Relaxed structures: Fe2Mo

Biaxial strain was applied to Fe2Mo in the (11-20) plane. Positive strain is tensile. The atoms and the rest of the lattice relaxed, so that the only stress is the imposed one.

Fe2Mo (P63/mmc), -0.75% biaxial strain in the (11-20) plane, spin-polarized, relaxed in PBEsol (VASP):
{"group": "Cmcm", "cell": {"a": 4.638, "b": 7.928, "c": 7.577}, "sites": [["Fe", "4a", 0, 0, 0], ["Fe", "4c", 0, 0.1714, 0.25], ["Fe", "8g", 0.2439, 0.415, 0.25], ["Mo", "8f", 0, 0.3333, 0.5684]]}

Fe2Mo (P63/mmc), +0.75% biaxial strain in the (11-20) plane, spin-polarized, relaxed in PBEsol (VASP) (doubtful):
{"group": "Cmcm", "cell": {"a": 4.588, "b": 8.048, "c": 7.692}, "sites": [["Fe", "4a", 0, 0, 0], ["Fe", "4c", 0, 0.17, 0.25], ["Fe", "8g", 0.244, 0.4143, 0.25], ["Mo", "8f", 0, 0.3334, 0.569]]}

Fe2Mo (P63/mmc), +1.5% biaxial strain in the (11-20) plane, spin-polarized, relaxed in PBEsol (VASP) (doubtful):
{"group": "Cmcm", "cell": {"a": 4.565, "b": 8.108, "c": 7.749}, "sites": [["Fe", "4a", 0, 0, 0], ["Fe", "4c", 0, 0.1692, 0.25], ["Fe", "8g", 0.2441, 0.414, 0.25], ["Mo", "8f", 0, 0.3334, 0.5692]]}

Fe2Mo (P63/mmc), +1.5% biaxial strain in the (11-20) plane, other dimensions held, spin-polarized, relaxed in PBEsol (VASP) (doubtful):
{"group": "Cmcm", "cell": {"a": 4.612, "b": 8.108, "c": 7.749}, "sites": [["Fe", "4a", 0, 0, 0], ["Fe", "4c", 0, 0.1698, 0.25], ["Fe", "8g", 0.244, 0.4142, 0.25], ["Mo", "8f", 0, 0.3334, 0.5694]]}
